Relaxed structures: TiRhCuSn

In TiRhCuSn, one Ti atom in 8 was replaced by Zr or Hf. All runs used one cell of 32 atoms, in which the atoms and the lattice relaxed.

TiRhCuSn (F-43m), relaxed in r2SCAN+SOC:
{"group": "F-43m", "cell": {"a": 6.26}, "sites": [["Cu", "4c", 0.25, 0.25, 0.25], ["Rh", "4d", 0.25, 0.25, 0.75], ["Sn", "4b", 0, 0, 0.5], ["Ti", "4a", 0, 0, 0]]}

Zr substituting for Ti in TiRhCuSn (F-43m), 1 in 8, relaxed in r2SCAN:
{"group": "F-43m", "cell": {"a": 12.572}, "sites": [["Cu", "16e", 0.1247, 0.1247, 0.3753], ["Cu", "16e", 0.1296, 0.1296, 0.8704], ["Rh", "16e", 0.1247, 0.1247, 0.6247], ["Rh", "16e", 0.1273, 0.1273, 0.1273], ["Sn", "4c", 0.25, 0.25, 0.25], ["Sn", "4d", 0.25, 0.25, 0.75], ["Sn", "24f", 0, 0, 0.2504], ["Ti", "4b", 0, 0, 0.5], ["Ti", "24g", 0.0012, 0.25, 0.25], ["Zr", "4a", 0, 0, 0]]}

Zr substituting for Ti in TiRhCuSn (F-43m), 1 in 8, relaxed in PBEsol:
{"group": "F-43m", "cell": {"a": 12.504}, "sites": [["Cu", "16e", 0.1248, 0.1248, 0.3752], ["Cu", "16e", 0.1293, 0.1293, 0.8707], ["Rh", "16e", 0.1248, 0.1248, 0.6248], ["Rh", "16e", 0.1271, 0.1271, 0.1271], ["Sn", "4c", 0.25, 0.25, 0.25], ["Sn", "4d", 0.25, 0.25, 0.75], ["Sn", "24f", 0, 0, 0.2505], ["Ti", "4b", 0, 0, 0.5], ["Ti", "24g", 0.001, 0.25, 0.25], ["Zr", "4a", 0, 0, 0]]}

Zr substituting for Ti in TiRhCuSn (F-43m), 1 in 8, relaxed in r2SCAN+SOC:
{"group": "F-43m", "cell": {"a": 12.571}, "sites": [["Cu", "16e", 0.1246, 0.1246, 0.3754], ["Cu", "16e", 0.1296, 0.1296, 0.8704], ["Rh", "16e", 0.1247, 0.1247, 0.6247], ["Rh", "16e", 0.1273, 0.1273, 0.1273], ["Sn", "4c", 0.25, 0.25, 0.25], ["Sn", "4d", 0.25, 0.25, 0.75], ["Sn", "24f", 0, 0, 0.2504], ["Ti", "4b", 0, 0, 0.5], ["Ti", "24g", 0.0012, 0.25, 0.25], ["Zr", "4a", 0, 0, 0]]}

Hf substituting for Ti in TiRhCuSn (F-43m), 1 in 8, relaxed in r2SCAN:
{"group": "F-43m", "cell": {"a": 12.562}, "sites": [["Cu", "16e", 0.1253, 0.1253, 0.3747], ["Cu", "16e", 0.128, 0.128, 0.872], ["Hf", "4a", 0, 0, 0], ["Rh", "16e", 0.1248, 0.1248, 0.6248], ["Rh", "16e", 0.1266, 0.1266, 0.1266], ["Sn", "4c", 0.25, 0.25, 0.25], ["Sn", "4d", 0.25, 0.25, 0.75], ["Sn", "24f", 0, 0, 0.2508], ["Ti", "4b", 0, 0, 0.5], ["Ti", "24g", 0.0005, 0.25, 0.25]]}

Hf substituting for Ti in TiRhCuSn (F-43m), 1 in 8, relaxed in PBEsol:
{"group": "F-43m", "cell": {"a": 12.497}, "sites": [["Cu", "16e", 0.1254, 0.1254, 0.3746], ["Cu", "16e", 0.1278, 0.1278, 0.8722], ["Hf", "4a", 0, 0, 0], ["Rh", "16e", 0.125, 0.125, 0.625], ["Rh", "16e", 0.1265, 0.1265, 0.1265], ["Sn", "4c", 0.25, 0.25, 0.25], ["Sn", "4d", 0.25, 0.25, 0.75], ["Sn", "24f", 0, 0, 0.251], ["Ti", "4b", 0, 0, 0.5], ["Ti", "24g", 0.0004, 0.25, 0.25]]}

Hf substituting for Ti in TiRhCuSn (F-43m), 1 in 8, relaxed in r2SCAN+SOC:
{"group": "F-43m", "cell": {"a": 12.561}, "sites": [["Cu", "16e", 0.1253, 0.1253, 0.3747], ["Cu", "16e", 0.128, 0.128, 0.872], ["Hf", "4a", 0, 0, 0], ["Rh", "16e", 0.1248, 0.1248, 0.6248], ["Rh", "16e", 0.1266, 0.1266, 0.1266], ["Sn", "4c", 0.25, 0.25, 0.25], ["Sn", "4d", 0.25, 0.25, 0.75], ["Sn", "24f", 0, 0, 0.2508], ["Ti", "4b", 0, 0, 0.5], ["Ti", "24g", 0.0006, 0.25, 0.25]]}
